Computed properties of Ti3Ni2In3 (P-62m)

This crystal was built from Ti3Rh2In3 (P-62m) by replacing Rh by Ni.

How was it computed?
r2SCAN: meta-GGA DFT (VASP), gave the structure
PBEsol: plane-wave DFT (VASP), relaxed for itself
SevenNet-0: machine-learned potential, relaxed for itself

Computing times, on virtual CPUs of a shared AMD EPYC server
Method | k-points | One run
r2SCAN (VASP) | 6×6×13 | 8.4 min on 16 CPUs
PBEsol (VASP) | 6×6×13 | 3.3 min on 6 CPUs
SevenNet-0 | n/a | under 1 s on 1 CPU
One run is the wall time to compute the 8-atom cell from scratch, at fixed geometry with those k-points, plus any analysis of its bands, orbitals and charges, which differs between methods.

A machine-learned potential finds that this structure, once disturbed, distorts and gains at least 9 meV per atom. r2SCAN tends to overstate a metal's moments. The spins were started parallel, and another order may lie lower.

Where are the atoms?
The crystal is hexagonal (P-62m). Its primitive cell in JSON:
{"lattice_angstrom": [[7.1157, 0.0, 0.0], [-3.5578, 6.1624, 0.0], [0.0, 0.0, 3.0569]], "species": ["Ti", "Ti", "Ti", "Ni", "Ni", "In", "In", "In"], "fractional": [[0.0, 0.5831, 0.0], [0.5831, 0.0, 0.0], [0.4169, 0.4169, 0.0], [0.6667, 0.3333, 0.5], [0.3333, 0.6667, 0.5], [0.0, 0.2414, 0.5], [0.2414, 0.0, 0.5], [0.7586, 0.7586, 0.5]]}

What does the calculation predict?
Property | Method and value
Formation energy (eV/atom) | r2SCAN gives −0.330, PBEsol gives −0.315, SevenNet-0 gives −0.327
Spin moment per atom (μB) | r2SCAN gives 0.22, PBEsol gives 0.04
Volume per atom (Å³) | r2SCAN gives 16.76, PBEsol gives 16.35, SevenNet-0 gives 17.09
Bulk modulus (GPa) | SevenNet-0 gives 110

It has no band gap in r2SCAN, and the states at the Fermi level are mainly Ti d and Ni d.

What is known of its stability?
At 0 K, SevenNet-0 finds it unstable, with imaginary vibration in a supercell of 32 atoms (down to 87i cm⁻¹).